Pr4Ni2GaGe4 (C2/m)

The starting structure is that of Ho4Ni2InGe4 (C2/m), with Ho replaced by Pr, and In replaced by Ga.

VASP relaxed the atoms and the lattice in PBE, with PBE PAW potentials (Ni_pv, Ga_d, Ge_d, Pr_3), a 520 eV cutoff, Gaussian smearing of 0.1 eV and 6×4×6 k-points along the computed cell's own vectors. The spins are collinear and spin–orbit coupling is left out, so no moment has an orbital part. An atom's moment is the part within a sphere round it, so the atoms' moments needn't add up to the cell's.

Computing times, on virtual CPUs of a shared Intel Xeon server
Method | k-points | Work | Runs | Total CPU time
PBE (VASP) | 6×4×6 | 1 cell of 11 atoms, relaxed | 6 | 9.2 h
A total includes any relaxation, mostly from another method's geometry, and further runs for band edges, spin states, other properties or references, whose cells and meshes can differ.

The 4f electrons of Pr are frozen in the core, as in Pr³⁺, so no computed moment includes theirs. By Hund's rules the free ion has 3.2 μB, from spin and orbit together, and a crystal's field can lower that. The PBE formation energy is against the pure elements, each relaxed by the same method, and has no fitted corrections. In a test on known compounds, such values lay typically 0.05 eV per atom from measured enthalpies, and over 0.18 in one case of ten. It doesn't show whether the crystal is stable against other compounds.

Property | Method and value
Net spin moment of the 11-atom cell, without the 4f electrons of Pr | PBE gives 0.00 μB
Formation energy | PBE gives −0.723 eV/atom
Volume | PBE gives 21.69 Å³ per atom

In PBE the state given has no atom with a moment of 0.1 μB or more, and no gap or one of under 0.1 eV. Its spins started with sizes of 1.5 μB on Ni. The crystal was first relaxed from a start with parallel spins, and two other patterns of signs were then tried at that geometry. Both ended with much the same moments as the first. An order that wasn't tried may lie lower. The relaxation kept the symmetry of the atoms and their starting spins. Any distortions of under 0.02 Å were then averaged out.

The crystal is monoclinic (C2/m). Its 11-atom cell in POSCAR format:
Pr4Ni2GaGe4
1.0
0 4.3283 0
-2.2219 0 6.8339
8.0257 -2.1641 0.1299
Ni Ga Ge Pr
2 1 4 4
Direct
0.789 0.3469 0.578
0.211 0.6531 0.422
0 0 0
0.9377 0.3394 0.8754
0.0623 0.6606 0.1246
0.7833 0.6989 0.5666
0.2167 0.3011 0.4334
0.6517 0.9429 0.3035
0.3483 0.0571 0.6965
0.5901 0.377 0.1802
0.4099 0.623 0.8198

Spin moments in μB, without the 4f electrons of Pr, in the same order of atoms:
PBE: 0.00 0.00 0.00 0.00 0.00 0.00 0.00 0.00 0.00 0.00 0.00